Relaxed structures: TiHf2NbO8

Biaxial strain was applied to TiHf2NbO8 in the (001) plane. Positive strain is tensile. Indices refer to the conventional cell of the ordered crystal (Cmmm). The atoms and the rest of the lattice relaxed, so that the only stress is the imposed one.

TiHf2NbO8 (Cmmm), +0.8% biaxial strain in the (001) plane, spin-polarized, relaxed in PBEsol (VASP):
{"group": "Cmmm", "cell": {"a": 6.753, "b": 6.816, "c": 6.183}, "sites": [["Hf", "4l", 0, 0.5, 0.2464], ["Nb", "2d", 0, 0, 0.5], ["O", "4g", 0.2023, 0.5, 0], ["O", "4h", 0.201, 0.5, 0.5], ["O", "8n", 0, 0.1926, 0.2522], ["Ti", "2a", 0, 0, 0]]}

TiHf2NbO8 (Cmmm), +1.6% biaxial strain in the (001) plane, spin-polarized, relaxed in PBEsol (VASP):
{"group": "Cmmm", "cell": {"a": 6.807, "b": 6.87, "c": 6.151}, "sites": [["Hf", "4l", 0, 0.5, 0.2466], ["Nb", "2d", 0, 0, 0.5], ["O", "4g", 0.2021, 0.5, 0], ["O", "4h", 0.2014, 0.5, 0.5], ["O", "8n", 0, 0.1927, 0.2522], ["Ti", "2a", 0, 0, 0]]}

TiHf2NbO8 (Cmmm), +2.4% biaxial strain in the (001) plane, spin-polarized, relaxed in PBEsol (VASP):
{"group": "Cmmm", "cell": {"a": 6.86, "b": 6.924, "c": 6.119}, "sites": [["Hf", "4l", 0, 0.5, 0.2468], ["Nb", "2d", 0, 0, 0.5], ["O", "4g", 0.2016, 0.5, 0], ["O", "4h", 0.2016, 0.5, 0.5], ["O", "8n", 0, 0.1927, 0.2522], ["Ti", "2a", 0, 0, 0]]}

TiHf2NbO8 (Cmmm), +2.4% biaxial strain in the (001) plane, other dimensions held, spin-polarized, relaxed in PBEsol (VASP):
{"group": "Cmmm", "cell": {"a": 6.86, "b": 6.924, "c": 6.218}, "sites": [["Hf", "4l", 0, 0.5, 0.2467], ["Nb", "2d", 0, 0, 0.5], ["O", "4g", 0.2002, 0.5, 0], ["O", "4h", 0.2005, 0.5, 0.5], ["O", "8n", 0, 0.1918, 0.2541], ["Ti", "2a", 0, 0, 0]]}
